Computed properties of FeGa4In (I4/mcm)

FeGa4In was built from FeGa4Al (I4/mcm) by replacing Al by In.

How was it computed?
r2SCAN: meta-GGA DFT (VASP), gave the structure
PBEsol: plane-wave DFT (GPAW), relaxed for itself

Computing times, on virtual CPUs of a shared Intel Xeon server
Method | k-points | One run
r2SCAN (VASP) | 7×7×7 | not given
PBEsol (GPAW) | 7×7×7 | 1.8 min on 8 CPUs
PBEsol+DMFT (w2dynamics) | 6×6×6 | not given
One run is the wall time to compute the 12-atom cell from scratch, at fixed geometry with those k-points, plus any analysis of its bands, orbitals and charges, which differs between methods. DMFT's k-points and times are for primitive cells, which can have fewer atoms, and one run covers its bands and all the iterations of its loop.

A machine-learned potential finds that this structure, once disturbed, distorts and gains at least 5 meV per atom. r2SCAN tends to overstate a metal's moments. Bulk FeGa4In was computed with parallel spins. At its relaxed geometry under PBEsol, one antiparallel start ends about 40 meV per magnetic atom higher, and no other order was tried. That test may not hold for r2SCAN, which finds much larger moments.

What does the calculation predict?
Property | Method and value
Formation energy (eV/atom) | r2SCAN gives 0.065, PBEsol gives −0.035
Spin moment per atom (μB) | r2SCAN gives 0.30, PBEsol gives 0.18
Volume per atom (Å³) | r2SCAN gives 17.65, PBEsol gives 17.06

It has no band gap in r2SCAN, and the states at the Fermi level are mainly Fe d and Ga p. VdW-DF2 in the program VASP disagrees on the volume per atom, giving 21.07 Å³. Dynamical mean-field theory (PBEsol+DMFT in w2dynamics; U = 6.6 eV and J = 0.82 eV on Fe d) describes the paramagnet at 600 K. Such results depend on U and J. The paramagnet is a metal whose quasiparticles are damped, so its mass enhancement is rough. It has a mass enhancement of 1.7 and unscreened d moments of up to 0.9 μB.

What is known of its stability?
At 0 K, the machine-learned potential PET-OMat-S finds a vibration that is very soft or unstable. In r2SCAN it is unstable against its elements.

Where are the atoms?
The crystal is tetragonal (I4/mcm). Its primitive cell in POSCAR format:
FeGa4In
1.0
0 5.2046 -4.5109
0 5.2046 4.5109
4.5109 -5.2046 0
In Fe Ga
2 2 8
Direct
0 0 0
0.5 0.5 0
0.25 0.25 0
0.75 0.75 0
0.8056 0.3056 0.8003
0.1944 0.6944 0.1997
0.3056 0.5053 0.5
0.6944 0.4947 0.5
0.5053 0.0053 0.1997
0.4947 0.9947 0.8003
0.0053 0.8056 0.5
0.9947 0.1944 0.5